Relaxed structures: FeCoS2

In FeCoS2, every Fe atom was replaced by Mn or Cu. Each began in the structure of FeCoS2, and the atoms and the lattice relaxed within its symmetry.

MnCoS2 (R-3m), spin-polarized, relaxed in PBEsol (VASP):
{"group": "R-3m", "cell": {"a": 3.421, "c": 15.971}, "sites": [["Co", "3a", 0, 0, 0], ["Mn", "3b", 0, 0, 0.5], ["S", "6c", 0, 0, 0.2584]]}

CuCoS2 (R-3m), unstable to distortion according to a learned potential, relaxed in PBEsol (VASP):
{"group": "R-3m", "cell": {"a": 3.298, "c": 16.687}, "sites": [["Co", "3a", 0, 0, 0], ["Cu", "3b", 0, 0, 0.5], ["S", "6c", 0, 0, 0.2596]]}

MnCoS2 (R-3m), held on the lattice of FeCoS2, spin-polarized, relaxed in PBEsol (VASP):
{"group": "R-3m", "cell": {"a": 3.295, "c": 16.5}, "sites": [["Co", "3a", 0, 0, 0], ["Mn", "3b", 0, 0, 0.5], ["S", "6c", 0, 0, 0.2577]]}
